Relaxed structures: Ba2SrPd4Bi3

In Ba2SrPd4Bi3, one Bi atom in 9 (5-fold site) was replaced by Cd, Sn or Pb. All runs used one cell of 30 atoms, in which the atoms and the lattice relaxed.

Ba2SrPd4Bi3 (C222), relaxed in r2SCAN:
{"group": "C222", "cell": {"a": 6.912, "b": 6.921, "c": 11.475}, "sites": [["Ba", "4k", 0.25, 0.25, 0.2766], ["Bi", "2b", 0, 0.5, 0], ["Bi", "4k", 0.25, 0.25, 0.6191], ["Pd", "2c", 0, 0.5, 0.5], ["Pd", "2d", 0, 0, 0.5], ["Pd", "4k", 0.25, 0.25, 0.8568], ["Sr", "2a", 0, 0, 0]]}

Ba2SrPd4Bi3 (C222), relaxed in PBEsol:
{"group": "C222", "cell": {"a": 6.838, "b": 6.85, "c": 11.303}, "sites": [["Ba", "4k", 0.25, 0.25, 0.2749], ["Bi", "2b", 0, 0.5, 0], ["Bi", "4k", 0.25, 0.25, 0.6195], ["Pd", "2c", 0, 0.5, 0.5], ["Pd", "2d", 0, 0, 0.5], ["Pd", "4k", 0.25, 0.25, 0.8584], ["Sr", "2a", 0, 0, 0]]}

Ba2SrPd4Bi3 (C222), relaxed in r2SCAN+rVV10:
{"group": "C222", "cell": {"a": 6.869, "b": 6.877, "c": 11.387}, "sites": [["Ba", "4k", 0.25, 0.25, 0.2751], ["Bi", "2b", 0, 0.5, 0], ["Bi", "4k", 0.25, 0.25, 0.6194], ["Pd", "2c", 0, 0.5, 0.5], ["Pd", "2d", 0, 0, 0.5], ["Pd", "4k", 0.25, 0.25, 0.8574], ["Sr", "2a", 0, 0, 0]]}

Ba2SrPd4Bi3 (C222), relaxed in HSE06:
{"group": "C222", "cell": {"a": 6.936, "b": 6.942, "c": 11.376}, "sites": [["Ba", "4k", 0.25, 0.25, 0.2776], ["Bi", "2b", 0, 0.5, 0], ["Bi", "4k", 0.25, 0.25, 0.6174], ["Pd", "2c", 0, 0.5, 0.5], ["Pd", "2d", 0, 0, 0.5], ["Pd", "4k", 0.25, 0.25, 0.857], ["Sr", "2a", 0, 0, 0]]}

Cd substituting for Bi (5-fold site) in Ba2SrPd4Bi3 (C222), 1 in 9, relaxed in r2SCAN:
30
Lattice="4.9011 4.878 0 -9.7713 4.8471 0 0 0 11.4872" pbc="T T T"
Bi -2.459 2.4 0.034
Bi 2.469 2.468 0.034
Sr -4.88 4.857 0.018
Bi -2.43 7.296 0.046
Pd -2.425 4.845 1.694
Pd -7.336 4.87 1.694
Pd 2.456 4.873 1.679
Ba -4.908 2.439 3.149
Ba -4.853 7.276 3.149
Ba 0.005 2.434 3.164
Bi -7.335 4.864 4.435
Bi -2.426 4.851 4.435
Bi 2.456 4.873 4.42
Pd -2.742 2.429 5.699
Pd 0.02 5.12 5.68
Pd -7.019 7.286 5.699
Pd -4.88 9.472 5.68
Pd -4.88 4.857 5.825
Pd -2.43 7.296 5.805
Cd 0.005 2.434 6.713
Bi -4.722 7.218 7.283
Bi -0.138 7.375 7.283
Ba 2.456 4.873 8.233
Ba -2.354 4.696 8.323
Ba -7.407 5.019 8.323
Pd 0.005 2.434 9.484
Pd -4.886 7.323 9.967
Pd 0.026 7.269 9.967
Sr 0.007 0.101 11.452
Sr 0.003 4.767 11.452

Cd substituting for Bi (5-fold site) in Ba2SrPd4Bi3 (C222), 1 in 9, relaxed in PBEsol:
30
Lattice="4.8527 4.8331 0 -9.6802 4.8079 0 0 0 11.2798" pbc="T T T"
Bi -2.426 2.38 0.017
Bi 2.435 2.445 0.017
Sr -4.836 4.816 0.012
Bi -2.41 7.233 0.049
Pd -7.269 4.837 1.633
Pd -2.402 4.795 1.633
Pd 2.431 4.829 1.628
Ba -4.855 2.416 3.077
Ba 0.004 2.412 3.103
Ba -4.817 7.216 3.077
Bi -7.269 4.824 4.341
Bi -2.403 4.809 4.341
Bi 2.431 4.829 4.336
Pd -2.703 2.409 5.613
Pd 0.018 5.069 5.596
Pd -6.969 7.224 5.613
Pd -4.837 9.397 5.596
Pd -4.836 4.816 5.693
Pd -2.41 7.233 5.676
Cd 0.004 2.412 6.607
Bi -4.997 2.49 7.15
Bi -4.675 7.142 7.15
Ba 2.431 4.829 8.101
Ba -2.325 4.65 8.185
Ba -7.347 4.983 8.185
Pd 0.004 2.412 9.372
Pd 0.018 7.208 9.806
Pd -4.837 7.258 9.806
Sr 0.004 0.097 11.251
Sr 0.004 4.728 11.251

Cd substituting for Bi (5-fold site) in Ba2SrPd4Bi3 (C222), 1 in 9, relaxed in HSE06:
30
Lattice="4.9137 4.8961 0 -9.785 4.8536 0 0 0 11.4448" pbc="T T T"
Bi -2.444 2.411 0.007
Bi 2.458 2.471 0.007
Sr -4.885 4.868 0.029
Bi -2.429 7.316 0.047
Pd -7.349 4.882 1.699
Pd -2.422 4.853 1.699
Pd 2.464 4.889 1.668
Ba 0.007 2.441 3.135
Ba -4.919 2.447 3.153
Ba -4.851 7.289 3.153
Bi -7.349 4.883 4.446
Bi -2.422 4.852 4.446
Bi 2.464 4.889 4.407
Pd 0.027 5.158 5.642
Pd -4.884 9.474 5.642
Pd -2.776 2.428 5.666
Pd -6.994 7.307 5.666
Pd -4.885 4.868 5.817
Pd -2.429 7.316 5.787
Cd 0.007 2.441 6.675
Bi -4.702 7.23 7.249
Bi -0.155 7.402 7.249
Ba 2.464 4.889 8.185
Ba -2.367 4.712 8.287
Ba -7.403 5.024 8.287
Pd 0.007 2.441 9.487
Pd -4.89 7.334 9.928
Pd 0.033 7.298 9.928
Sr 0.003 0.08 11.418
Sr 0.011 4.802 11.418

Sn substituting for Bi (5-fold site) in Ba2SrPd4Bi3 (C222), 1 in 9, relaxed in r2SCAN:
30
Lattice="4.8908 4.8858 0 -9.7772 4.8814 0 0 0 11.4225" pbc="T T T"
Bi -2.443 2.442 0.014
Bi 2.444 2.442 0.014
Pd -7.337 4.878 1.62
Pd -2.439 4.888 1.62
Pd 2.446 4.885 1.686
Ba 0.001 2.442 3.127
Ba -4.883 2.44 3.165
Ba -4.893 7.325 3.165
Bi -7.321 4.871 4.345
Bi -2.455 4.895 4.345
Bi 2.446 4.885 4.435
Pd 0.052 0.188 5.743
Pd 2.252 2.398 5.731
Pd -2.25 2.487 5.731
Pd -0.05 4.697 5.743
Pd -4.888 4.883 5.725
Pd -2.443 7.326 5.706
Bi 0.05 7.263 7.011
Bi -4.935 7.389 7.011
Sn 0.001 2.442 7.138
Ba -7.303 4.859 8.263
Ba -2.473 4.907 8.263
Ba 2.446 4.885 8.275
Pd -4.882 2.439 9.745
Pd -4.893 7.326 9.745
Pd 0.001 2.442 9.763
Sr -4.888 4.883 11.411
Sr 0.013 4.893 11.406
Sr 4.879 4.877 11.406
Bi -2.443 7.326 11.407

Sn substituting for Bi (5-fold site) in Ba2SrPd4Bi3 (C222), 1 in 9, relaxed in PBEsol:
30
Lattice="4.8399 4.8386 0 -9.6729 4.8317 0 0 0 11.2445" pbc="T T T"
Bi -2.42 2.419 0.017
Bi -7.25 7.249 0.017
Pd -7.253 4.822 1.575
Pd -2.418 4.846 1.575
Pd 2.421 4.837 1.644
Ba -4.83 2.415 3.097
Ba 0.001 2.418 3.056
Ba -4.84 7.253 3.097
Bi -7.24 4.823 4.271
Bi -2.43 4.845 4.271
Bi 2.421 4.837 4.364
Pd 2.218 2.375 5.642
Pd -2.216 2.462 5.642
Pd -4.835 4.834 5.641
Pd -2.415 7.253 5.619
Pd 0.05 0.194 5.65
Pd -0.047 4.642 5.65
Bi 0.066 7.18 6.888
Bi -4.896 7.327 6.888
Sn 0.001 2.418 7.076
Ba -7.225 4.806 8.146
Ba -2.446 4.862 8.146
Ba 2.421 4.837 8.167
Pd -4.829 2.413 9.598
Pd -4.842 7.255 9.598
Pd 0.001 2.418 9.674
Sr -4.835 4.834 11.224
Sr 0.013 4.852 11.232
Bi -2.415 7.253 11.215
Sr -4.844 9.654 11.232

Sn substituting for Bi (5-fold site) in Ba2SrPd4Bi3 (C222), 1 in 9, relaxed in HSE06:
30
Lattice="4.9028 4.8937 0 -9.8 4.8881 0 0 0 11.3635" pbc="T T T"
Bi -2.446 2.442 0.011
Bi 2.448 2.45 0.011
Pd -7.356 4.888 1.612
Pd -2.442 4.892 1.612
Pd 2.452 4.893 1.693
Ba 0.001 2.446 3.125
Ba -4.896 2.45 3.154
Ba -4.902 7.33 3.154
Bi -7.334 4.87 4.334
Bi -2.464 4.909 4.334
Bi 2.452 4.893 4.446
Pd 0.064 0.16 5.703
Pd 2.291 2.39 5.699
Pd -2.29 2.502 5.699
Pd -0.062 4.732 5.703
Pd -4.899 4.89 5.7
Pd -2.448 7.337 5.684
Sn 0.001 2.446 7.036
Bi 0.038 7.276 6.974
Bi -4.933 7.397 6.974
Ba -7.32 4.87 8.218
Ba -2.479 4.91 8.218
Ba 2.452 4.893 8.229
Pd 0.001 2.446 9.674
Pd -4.907 7.341 9.707
Pd 0.012 7.332 9.707
Bi -2.448 7.337 11.35
Sr -4.899 4.89 11.355
Sr 0.015 4.892 11.35
Sr 4.89 4.894 11.35

Pb substituting for Bi (5-fold site) in Ba2SrPd4Bi3 (C222), 1 in 9, relaxed in r2SCAN:
30
Lattice="4.8947 4.8849 0 -9.7991 4.8947 0 0 0 11.4473" pbc="T T T"
Bi -2.448 2.443 0.008
Bi 2.445 2.445 0.008
Sr 0.012 4.892 0.001
Sr 4.88 4.881 0.001
Pd -7.351 4.893 1.613
Pd -2.451 4.89 1.613
Pd 2.446 4.887 1.7
Ba -4.887 2.447 3.164
Ba -0.002 2.444 3.156
Ba -4.915 7.336 3.164
Bi -7.327 4.866 4.335
Bi -2.475 4.917 4.335
Bi 2.446 4.887 4.446
Pd -2.387 2.513 5.722
Pd -0.072 4.822 5.717
Pd -4.901 4.891 5.733
Pd -9.731 4.961 5.717
Pd -7.416 7.27 5.722
Pd -2.454 7.334 5.721
Pb -0.002 2.444 7.097
Bi 0.008 7.299 7.067
Bi -4.916 7.369 7.067
Ba -7.329 4.88 8.29
Ba -2.474 4.903 8.29
Ba 2.446 4.887 8.281
Pd -0.002 2.444 9.82
Pd -4.908 7.339 9.796
Pd 0 7.329 9.796
Sr -4.901 4.891 11.441
Bi -2.454 7.334 11.437

Pb substituting for Bi (5-fold site) in Ba2SrPd4Bi3 (C222), 1 in 9, relaxed in PBEsol:
30
Lattice="4.8418 4.8332 0 -9.6983 4.8478 0 0 0 11.2764" pbc="T T T"
Bi -2.422 2.416 0.006
Bi 2.417 2.422 0.006
Sr 0.008 4.835 0
Sr 4.829 4.837 0
Pd -7.275 4.847 1.574
Pd -2.428 4.839 1.574
Pd 2.418 4.836 1.647
Ba -4.839 2.424 3.094
Ba -0.002 2.419 3.099
Ba -4.864 7.262 3.094
Bi -7.253 4.821 4.267
Bi -2.45 4.865 4.267
Bi 2.418 4.836 4.362
Pd -2.4 2.478 5.637
Pd -4.852 4.843 5.647
Pd -0.061 4.808 5.628
Pd -9.643 4.878 5.628
Pd -7.303 7.207 5.637
Pd -2.431 7.26 5.639
Pb -0.002 2.419 6.975
Bi -0.008 7.236 6.981
Bi -4.854 7.283 6.981
Ba -7.262 4.848 8.186
Ba -2.441 4.838 8.186
Ba 2.418 4.836 8.175
Pd -0.002 2.419 9.676
Pd -4.859 7.266 9.681
Pd -0.003 7.253 9.681
Sr -4.852 4.843 11.272
Bi -2.431 7.26 11.269

Pb substituting for Bi (5-fold site) in Ba2SrPd4Bi3 (C222), 1 in 9, relaxed in r2SCAN+rVV10:
30
Lattice="4.8635 4.854 0 -9.7345 4.8615 0 0 0 11.3685" pbc="T T T"
Bi -2.433 2.426 0.01
Bi 2.431 2.43 0.01
Sr 4.849 4.85 0.001
Sr 0.012 4.861 0.001
Pd -7.302 4.859 1.598
Pd -2.435 4.859 1.598
Pd 2.43 4.855 1.683
Ba -4.856 2.43 3.126
Ba -0.001 2.428 3.117
Ba -4.881 7.288 3.126
Bi -7.278 4.835 4.302
Bi -2.459 4.883 4.302
Bi 2.43 4.855 4.411
Pd 0.065 0.066 5.676
Pd 2.368 2.363 5.683
Pd -2.37 2.493 5.683
Pd -0.067 4.79 5.676
Pd -4.868 4.859 5.697
Pd -2.437 7.286 5.684
Bi 0.012 7.25 7.019
Bi -4.885 7.322 7.019
Pb -0.001 2.428 7.058
Ba -7.281 4.848 8.248
Ba -2.456 4.87 8.248
Ba 2.43 4.855 8.242
Pd -4.875 7.292 9.731
Pd 0.002 7.28 9.731
Pd -0.001 2.428 9.762
Sr -4.868 4.859 11.361
Bi -2.437 7.286 11.356

Pb substituting for Bi (5-fold site) in Ba2SrPd4Bi3 (C222), 1 in 9, relaxed in HSE06:
30
Lattice="4.9095 4.8947 0 -9.828 4.9037 0 0 0 11.3809" pbc="T T T"
Bi -2.452 2.445 0.004
Bi 2.449 2.453 0.004
Sr -4.915 4.901 0
Sr 0.01 4.896 0.003
Sr 4.896 4.896 0.003
Pd -7.374 4.905 1.608
Pd -2.457 4.896 1.608
Pd 2.453 4.896 1.694
Ba -0.002 2.449 3.144
Ba -4.909 2.46 3.156
Ba -4.922 7.342 3.156
Bi -7.348 4.873 4.329
Bi -2.483 4.928 4.329
Bi 2.453 4.896 4.44
Pd -2.425 2.517 5.686
Pd -9.763 4.946 5.671
Pd -4.915 4.901 5.71
Pd -0.068 4.855 5.671
Pd -7.406 7.285 5.686
Pd -2.461 7.348 5.697
Pb -0.002 2.449 6.995
Bi -0.006 7.315 7.025
Bi -4.915 7.381 7.025
Ba -7.348 4.892 8.236
Ba -2.483 4.909 8.236
Ba 2.453 4.896 8.229
Pd -0.002 2.449 9.732
Pd 0.004 7.34 9.751
Pd -4.926 7.356 9.751
Bi -2.461 7.348 11.373
